Crystal record: PbMnCl2I2 (P2/m)

The starting structure is that of PbI2 (P-3m1), with half of the Pb replaced by Mn and half of the I replaced by Cl in one ordered arrangement.

Method
Structure relaxed by PBE+D3(BJ) in the program VASP. Also run on that structure: the hybrid HSE06 (VASP) and all-electron LDA (VWN)+U (FLEUR; U = 3.5 eV on Mn 3d (fully localised limit, J = 0)).

Computing times, on virtual CPUs of a shared server
Method | k-points | One run
PBE+D3(BJ) (VASP) | 4×6×3 | not given
LDA (VWN)+U (FLEUR) | 4×6×3 | 7.6 min on 2 CPUs
r2SCAN (VASP) | 4×6×3 | not given
HSE06 (VASP) | 2×3×2 | not given
One run is the wall time to compute the 6-atom cell from scratch, at fixed geometry with those k-points, plus any analysis of its bands, orbitals and charges, which differs between methods.

The HSE06 k-mesh misses a band edge, which was reached by a step of 0.08 eV along the PBE+D3(BJ) bands. Spin-orbit coupling is left out of the properties listed below, though the crystal holds I and Pb. The formation energy's elemental references include the I2 molecule and antiferromagnetic fcc Mn. Bulk PbMnCl2I2 was computed with parallel spins. At its relaxed geometry under PBE+D3(BJ), one antiparallel start ends within 15 meV per magnetic atom, so the true order is left open. A review of the runs doubts the band gap from HSE06 (VASP), as the step to a band edge, which was taken from another method's bands, may not hold here.

Structure
data_PbMnCl2I2
_symmetry_space_group_name_H-M 'P2/m'
_symmetry_Int_Tables_number 10
_cell_length_a 6.404
_cell_length_b 4.027
_cell_length_c 7.331
_cell_angle_alpha 90
_cell_angle_beta 91.16
_cell_angle_gamma 90
loop_
_atom_site_label
_atom_site_fract_x
_atom_site_fract_y
_atom_site_fract_z
Cl1 0.1996 0 0.6492
Mn1 0 0.5 0.5
I1 0.3028 0.5 0.2177
Pb1 0 0 0

Properties
Property | Method and value
Band gap (eV) | PBE+D3(BJ) gives 1.64, HSE06 gives 3.30, LDA (VWN)+U gives 2.39
Formation energy (eV/atom) | PBE+D3(BJ) gives −1.002
Spin moment per atom (μB) | PBE+D3(BJ) gives 0.83, HSE06 gives 0.83, LDA (VWN)+U gives 0.83
Volume per atom (Å³) | PBE+D3(BJ) gives 31.51

In PBE+D3(BJ) the valence edge is mainly Mn d and I p; the conduction edge is mainly Mn d.

Stability
At 0 K, PBE+D3(BJ) finds no imaginary vibration at the zone centre.